Computed properties of Ta3Mo5 (I4/mmm)

The starting structure is a calculated one from the Alexandria database (agm003264787).

We optimised the atoms and lattice with plane-wave r2SCAN in our DFT code, keeping the symmetry. We then ran the hybrid HSE06 (our DFT code) on the result. For comparison we relaxed it with PBEsol (our DFT code) and the machine-learned potential SevenNet-0.

Computing times, on virtual CPUs of a shared AMD EPYC server
Method | k-points | One run
r2SCAN (our DFT code) | 8×8×8 | 51 s on 1 CPU
r2SCAN (VASP) | 8×8×8 | not given
PBEsol (our DFT code) | 8×8×8 | 41 s on 1 CPU
mBEEF (VASP) | 8×8×8 | not given
r2SCAN (our DFT code, second run) | 8×8×8 | 35 s on 1 CPU
HSE06 (our DFT code) | 8×8×8 | 49 s on 8 CPUs
SevenNet-0 | n/a | under 1 s on 1 CPU
One run is the wall time to compute the 8-atom cell from scratch, at fixed geometry with those k-points, plus any analysis of its bands, orbitals and charges, which differs between methods.

HSE06 tends to make a metal's bands too wide and its moments too large, so a GGA is often nearer to measurement. The density of states is a broadened average over interpolated bands, and can be 20% or more from the value at the Fermi level itself.

data_Ta3Mo5
_symmetry_space_group_name_H-M 'I4/mmm'
_symmetry_Int_Tables_number 139
_cell_length_a 4.526
_cell_length_b 4.526
_cell_length_c 12.798
_cell_angle_alpha 90
_cell_angle_beta 90
_cell_angle_gamma 90
loop_
_atom_site_label
_atom_site_fract_x
_atom_site_fract_y
_atom_site_fract_z
Mo1 0 0 0.5
Mo2 0 0.5 0.1235
Ta1 0 0 0
Ta2 0 0 0.2489

Property | r2SCAN | HSE06 | PBEsol | SevenNet-0
Formation energy (eV/atom) | −0.170 | n/a | −0.164 | −0.244
Volume per atom (Å³) | 16.39 | n/a | 16.07 | 16.71
Bulk modulus (GPa) | n/a | n/a | 256 | 226
Density of states at E_F (states/eV per atom) | 0.50 | 0.43 | 0.52 | n/a
Shear modulus (GPa) | n/a | n/a | 109 | 37
Debye temperature from elasticity (K) | n/a | n/a | 379 | 226
Highest phonon at Γ (cm⁻¹) | n/a | n/a | 256 | 164

It has no band gap in r2SCAN, and the states at the Fermi level are mainly Mo d and Ta d. It has none in HSE06 either.

At 0 K, PBEsol finds no imaginary vibration at the zone centre.